Relaxed structures: Sc3Y2GaN6

In Sc3Y2GaN6, every Sc atom was replaced by Al or Lu. Each began in the structure of Sc3Y2GaN6, and the atoms and the lattice relaxed within its symmetry.

Al3Y2GaN6 (P-6m2), unstable to distortion according to a learned potential, relaxed in PBEsol:
{"group": "P-6m2", "cell": {"a": 3.663, "c": 13.15}, "sites": [["Al", "1c", "1/3", "2/3", 0], ["Al", "2h", "1/3", "2/3", 0.3502], ["Ga", "1b", 0, 0, 0.5], ["N", "1a", 0, 0, 0], ["N", "1d", "1/3", "2/3", 0.5], ["N", "2g", 0, 0, 0.3505], ["N", "2h", "1/3", "2/3", 0.1717], ["Y", "2g", 0, 0, 0.1751]]}

Lu3Y2GaN6 (P-6m2), unstable to distortion according to a learned potential, relaxed in PBEsol:
{"group": "P-6m2", "cell": {"a": 3.881, "c": 14.01}, "sites": [["Ga", "1b", 0, 0, 0.5], ["Lu", "1c", "1/3", "2/3", 0], ["Lu", "2h", "1/3", "2/3", 0.3451], ["N", "1a", 0, 0, 0], ["N", "1d", "1/3", "2/3", 0.5], ["N", "2g", 0, 0, 0.3454], ["N", "2h", "1/3", "2/3", 0.1701], ["Y", "2g", 0, 0, 0.1718]]}

Lu3Y2GaN6 (P-6m2), held on the lattice of Sc3Y2GaN6, relaxed in r2SCAN:
{"group": "P-6m2", "cell": {"a": 3.825, "c": 13.652}, "sites": [["Ga", "1b", 0, 0, 0.5], ["Lu", "1c", "1/3", "2/3", 0], ["Lu", "2h", "1/3", "2/3", 0.3444], ["N", "1a", 0, 0, 0], ["N", "1d", "1/3", "2/3", 0.5], ["N", "2g", 0, 0, 0.3467], ["N", "2h", "1/3", "2/3", 0.1704], ["Y", "2g", 0, 0, 0.1724]]}

Lu3Y2GaN6 (P-6m2), held on the lattice of Sc3Y2GaN6, relaxed in PBEsol:
{"group": "P-6m2", "cell": {"a": 3.802, "c": 13.574}, "sites": [["Ga", "1b", 0, 0, 0.5], ["Lu", "1c", "1/3", "2/3", 0], ["Lu", "2h", "1/3", "2/3", 0.3438], ["N", "1a", 0, 0, 0], ["N", "1d", "1/3", "2/3", 0.5], ["N", "2g", 0, 0, 0.3454], ["N", "2h", "1/3", "2/3", 0.17], ["Y", "2g", 0, 0, 0.1721]]}
